Relaxed structures: HfTiN2

One point defect at a time was put into HfTiN2: Ti vacancy; H interstitial. The perfect cell has 32 atoms. Its lattice was held, and the atoms relaxed.

A neutral Ti vacancy in HfTiN2 (P4/mmm), 32-atom cell, relaxed in PBE (VASP):
{"group": "I4/mmm", "cell": {"a": 8.844, "c": 8.809}, "sites": [["Hf", "16n", 0, 0.2476, 0.246], ["N", "4d", 0, 0.5, 0.25], ["N", "4e", 0, 0, 0.2596], ["N", "8f", 0.25, 0.25, 0.25], ["N", "8i", 0, 0.2613, 0], ["N", "8j", 0, 0.249, 0.5], ["Ti", "2b", 0, 0, 0.5], ["Ti", "4c", 0, 0.5, 0], ["Ti", "8h", 0.2485, 0.2485, 0]]}

A neutral H interstitial in HfTiN2 (P4/mmm), 32-atom cell, relaxed in PBE (VASP):
{"group": "Fmm2", "cell": {"a": 12.508, "b": 12.508, "c": 8.809}, "sites": [["H", "4a", 0, 0, 0.7664], ["Hf", "8d", 0.1233, 0, 0.6276], ["Hf", "8d", 0.1257, 0, 0.1252], ["Hf", "16e", 0.125, 0.2491, 0.1236], ["N", "8c", 0, 0.1243, 0.1233], ["N", "8c", 0, 0.1307, 0.6153], ["N", "8d", 0.1235, 0, 0.3766], ["N", "8d", 0.1383, 0, 0.8812], ["N", "16e", 0.1245, 0.2485, 0.8736], ["N", "16e", 0.2487, 0.1247, 0.6257], ["Ti", "8c", 0, 0.1234, 0.8719], ["Ti", "8c", 0, 0.124, 0.374], ["Ti", "16e", 0.2477, 0.125, 0.3754]]}
